Relaxed structures: Fe2CoNi

Films of Fe2CoNi with (110) faces were cut to different thicknesses. Each has the bulk's composition, and bare surfaces. The in-plane lattice was held at the bulk's, and all atoms relaxed.

The (110) surface of Fe2CoNi (P4/mmm), 4.1 Å film, spin-polarized, relaxed in PBEsol (VASP) (doubtful: the cells may differ in a second way, such as a distortion that only some of them made, so their differences needn't come from the stated change):
8
Lattice="5.3107 0 0 0 4.0646 0 0 0 15.0333" pbc="T T F"
Fe 1.355 2.032 6.421
Fe 3.955 2.032 6.421
Ni 0 0 6.666
Co 2.655 0 6.674
Ni 0 2.032 8.367
Co 2.655 2.032 8.359
Fe 1.355 0 8.612
Fe 3.955 0 8.612

The (110) surface of Fe2CoNi (P4/mmm), 6.1 Å film, spin-polarized, relaxed in PBEsol (VASP) (doubtful: the cell's symmetry or starting geometry may have kept it from a lower structure):
12
Lattice="5.3107 0 0 0 4.0646 0 0 0 17.0665" pbc="T T F"
Fe 1.36 2.032 6.465
Fe 3.951 2.032 6.465
Ni 0 0 6.592
Co 2.655 0 6.623
Fe 1.336 0 8.533
Fe 3.974 0 8.533
Ni 0 2.032 8.533
Co 2.655 2.032 8.533
Co 2.655 0 10.443
Ni 0 0 10.474
Fe 1.36 2.032 10.602
Fe 3.951 2.032 10.602

The (110) surface of Fe2CoNi (P4/mmm), 8.1 Å film, spin-polarized, relaxed in PBEsol (VASP) (doubtful: the cells may differ in a second way, such as a distortion that only some of them made, so their differences needn't come from the stated change):
16
Lattice="5.3107 0 0 0 4.0646 0 0 0 19.0998" pbc="T T F"
Fe 1.371 2.032 6.395
Fe 3.94 2.032 6.395
Ni 0 0 6.638
Co 2.655 0 6.693
Ni 0 2.032 8.338
Co 2.655 2.032 8.47
Fe 1.31 0 8.622
Fe 4 0 8.622
Fe 1.31 2.032 10.477
Fe 4 2.032 10.477
Co 2.655 0 10.63
Ni 0 0 10.762
Co 2.655 2.032 12.407
Ni 0 2.032 12.462
Fe 1.371 0 12.705
Fe 3.94 0 12.705
